Relaxed structures: Al3NP2

One point defect at a time was put into Al3NP2: N-on-P antisite (site 1 of 3); P interstitial; Cu interstitial. The perfect cell has 24 atoms. Its lattice was held, and the atoms relaxed.

A neutral N-on-P antisite (site 1 of 3) in Al3NP2 (C222), 24-atom cell, relaxed in PBEsol (VASP):
24
Lattice="5.0965 -5.1062 0 -5.0965 -5.1062 0 -2.5482 0 -7.5811" pbc="T T T"
P -5.027 -5.114 -7.537
Al 1.085 -3.702 -6.192
Al -1.112 -6.491 -6.129
Al -1.088 -1.487 -6.108
Al -3.981 -3.636 -6.044
P 2.516 -5.119 -4.973
N -0.019 -7.574 -4.883
P -2.518 -5.094 -4.896
N 0.018 -2.639 -4.908
Al -1.294 -8.635 -3.786
Al -3.816 -6.695 -3.791
Al 1.139 -6.479 -3.635
Al -1.133 -3.723 -3.636
N -2.559 -7.663 -2.654
N 0 -5.099 -2.653
P -5.094 -5.109 -2.64
N -2.54 -2.56 -2.585
Al -1.279 -6.291 -1.621
Al 1.266 -3.895 -1.643
Al -1.444 -1.405 -1.455
Al -3.629 -3.723 -1.436
P -0.009 -7.609 -0.069
P 2.48 -5.096 -0.069
P 0.009 -2.605 -0.047

A neutral P interstitial in Al3NP2 (C222), 24-atom cell, relaxed in PBEsol (VASP):
25
Lattice="5.0965 -5.1062 0 -5.0965 -5.1062 0 -2.5482 0 -7.5811" pbc="T T T"
P 0.033 -5.157 -7.557
P -2.392 -2.532 -7.409
Al -1.192 -6.579 -6.201
Al -4.052 -3.721 -6.163
Al 0.914 -3.642 -6.068
Al -0.927 -1.396 -5.976
N -0.121 -7.722 -5.053
P 2.529 -5.067 -5.074
P -2.641 -5.205 -4.996
N 0.036 -2.537 -4.842
Al 1.121 -6.661 -4.025
Al -1.252 -3.621 -3.85
Al -1.336 -8.633 -3.782
Al -3.882 -6.696 -3.658
N -2.751 -2.646 -3.097
N -2.601 -7.702 -2.603
P -0.015 -5.194 -2.642
P -5.316 -5.218 -2.528
P -1.46 -2.101 -1.922
Al -3.703 -3.556 -1.71
Al -1.518 -6.546 -1.498
Al 1.423 -3.754 -1.45
P -0.087 -7.756 -0.072
P -2.678 -5.034 -0.138
Al -0.162 -0.165 -0.121

A neutral Cu interstitial in Al3NP2 (C222), 24-atom cell, relaxed in PBEsol (VASP):
25
Lattice="5.0965 -5.1062 0 -5.0965 -5.1062 0 -2.5482 0 -7.5811" pbc="T T T"
P 0.016 -5.106 -7.573
Al -1.11 -6.526 -6.123
Al -4 -3.693 -6.123
Al 1.062 -3.657 -6.057
Al -1.047 -1.439 -6.054
N -0.009 -7.661 -4.976
P -2.56 -5.119 -4.96
P 2.557 -5.095 -4.967
N 0.007 -2.553 -4.893
Al -1.274 -8.611 -3.791
Al 1.26 -6.685 -3.832
Al -1.274 -3.554 -3.791
Al -3.808 -6.685 -3.75
N -2.555 -2.553 -2.689
N -2.54 -7.661 -2.605
P -5.105 -5.095 -2.614
P 0.012 -5.119 -2.621
Al -1.438 -6.526 -1.458
Al -3.61 -3.657 -1.524
Al 1.452 -3.693 -1.458
Al -1.501 -1.439 -1.527
P 0 -7.696 0
P -2.564 -5.106 -0.009
P 0 -2.514 0
Cu 0 -0.003 0
